Crystal record: Sc2Se3 (R-3)

Sc2Se3 was built from Sc2Te3 (R-3) by replacing Te by Se.

Method
r2SCAN: meta-GGA DFT (our DFT code), gave the structure
HSE06: hybrid DFT (our DFT code), at the r2SCAN geometry
PBEsol: plane-wave DFT (our DFT code), relaxed for itself

Computing times, on virtual CPUs of a shared AMD EPYC server
Method | k-points | One run
r2SCAN (our DFT code) | 5×5×5 | 42 s on 1 CPU
PBEsol (our DFT code) | 5×5×5 | 25 s on 1 CPU
r2SCAN+D3(BJ) (our DFT code) | 5×5×5 | 28 s on 1 CPU
TASK (VASP) | 5×5×5 | not given
HSE06 (our DFT code) | 3×3×3 | 33 s on 2 CPUs
DD-r2SCANH+SOC (our DFT code) | 3×3×3 | 2.5 min on 6 CPUs
One run is the wall time to compute the 10-atom cell from scratch, at fixed geometry with those k-points, plus any analysis of its bands, orbitals and charges, which differs between methods. One run of DD-r2SCANH+SOC (our DFT code) leaves out the run for its permittivity.

For the thermal conductivity, force constants were fitted to randomly displaced supercells, with k-meshes of their own, for the phonons' Boltzmann equation with three-phonon, four-phonon and isotope scattering. The crystal is perfect, ordered and at its 0 K volume, and conduction and scattering by electrons are left out. With r2SCAN or PBEsol, half of about 90 measured crystals came within a fifth and nine in ten within a factor of 2, not counting the softest and most anharmonic, for which no value is given. Heat that tunnels between modes is added, by Wigner's formula. A learned potential lacks long-range dipole forces, and is typically 10 to 25% from DFT.

Properties
Band gap (eV): r2SCAN gives 1.31, HSE06 gives 1.84, PBEsol gives 0.80
Formation energy (eV/atom): r2SCAN gives −1.967, PBEsol gives −1.709
Volume per atom (Å³): r2SCAN gives 24.67, PBEsol gives 23.74
Mean lattice thermal conductivity at 300 K (W/(m K)): r2SCAN gives 4.31

In r2SCAN the gap is indirect; the valence edge is mainly Se p; the conduction edge is mainly Sc d.

Stability
At 0 K, r2SCAN finds no imaginary vibration at the zone centre.

Structure
The crystal is trigonal (R-3). Its primitive cell in extended XYZ format, in Å:
10
Lattice="3.3448 1.9311 6.3645 -3.3448 1.9311 6.3645 0 -3.8622 6.3645" pbc="T T T"
Sc 0 0 0
Sc 0 0 9.547
Sc 0 0 15.698
Sc 0 0 3.396
Se -1.021 -1.981 8.015
Se 1.021 1.981 11.078
Se -1.205 1.875 8.015
Se 1.205 -1.875 11.078
Se 2.226 0.106 8.015
Se -2.226 -0.106 11.078